Relaxed structures: TiTa2NbCo8

A uniaxial stress strained TiTa2NbCo8 along [0001]. Positive strain is tensile. The atoms and the rest of the lattice relaxed, so that the only stress is the imposed one.

TiTa2NbCo8 (R3m), -1.6% uniaxial strain along [0001], spin-polarized, relaxed in PBEsol:
{"group": "R3m", "cell": {"a": 4.701, "c": 22.575}, "sites": [["Co", "3a", 0, 0, 0.1878], ["Co", "3a", 0, 0, 0.6876], ["Co", "9b", 0.0039, 0.502, 0.938], ["Co", "9b", 0.1678, 0.3355, 0.7702], ["Nb", "3a", 0, 0, 0.504], ["Ta", "3a", 0, 0, 0.3777], ["Ta", "3a", 0, 0, 0.997], ["Ti", "3a", 0, 0, 0.8712]]}

TiTa2NbCo8 (R3m), -0.8% uniaxial strain along [0001], spin-polarized, relaxed in PBEsol:
{"group": "R3m", "cell": {"a": 4.692, "c": 22.758}, "sites": [["Co", "3a", 0, 0, 0.1878], ["Co", "3a", 0, 0, 0.6875], ["Co", "9b", 0.0039, 0.502, 0.938], ["Co", "9b", 0.1678, 0.3355, 0.7702], ["Nb", "3a", 0, 0, 0.504], ["Ta", "3a", 0, 0, 0.3779], ["Ta", "3a", 0, 0, 0.9969], ["Ti", "3a", 0, 0, 0.8712]]}

TiTa2NbCo8 (R3m), +0.8% uniaxial strain along [0001], spin-polarized, relaxed in PBEsol:
{"group": "R3m", "cell": {"a": 4.673, "c": 23.125}, "sites": [["Co", "3a", 0, 0, 0.1877], ["Co", "3a", 0, 0, 0.6875], ["Co", "9b", 0.0038, 0.5019, 0.9379], ["Co", "9b", 0.1677, 0.3354, 0.7702], ["Nb", "3a", 0, 0, 0.504], ["Ta", "3a", 0, 0, 0.3783], ["Ta", "3a", 0, 0, 0.9965], ["Ti", "3a", 0, 0, 0.8715]]}

TiTa2NbCo8 (R3m), +1.6% uniaxial strain along [0001], spin-polarized, relaxed in PBEsol:
{"group": "R3m", "cell": {"a": 4.664, "c": 23.309}, "sites": [["Co", "3a", 0, 0, 0.1877], ["Co", "3a", 0, 0, 0.6875], ["Co", "9b", 0.0036, 0.5018, 0.9378], ["Co", "9b", 0.1677, 0.3353, 0.7702], ["Nb", "3a", 0, 0, 0.5039], ["Ta", "3a", 0, 0, 0.3785], ["Ta", "3a", 0, 0, 0.9964], ["Ti", "3a", 0, 0, 0.8718]]}

TiTa2NbCo8 (R3m), +1.6% uniaxial strain along [0001], other dimensions held, spin-polarized, relaxed in PBEsol:
{"group": "R3m", "cell": {"a": 4.682, "c": 23.309}, "sites": [["Co", "3a", 0, 0, 0.3125], ["Co", "3a", 0, 0, 0.8123], ["Co", "9b", 0.002, 0.501, 0.5632], ["Co", "9b", 0.1685, 0.337, 0.3955], ["Nb", "3a", 0, 0, 0.496], ["Ta", "3a", 0, 0, 0.0036], ["Ta", "3a", 0, 0, 0.6215], ["Ti", "3a", 0, 0, 0.1283]]}
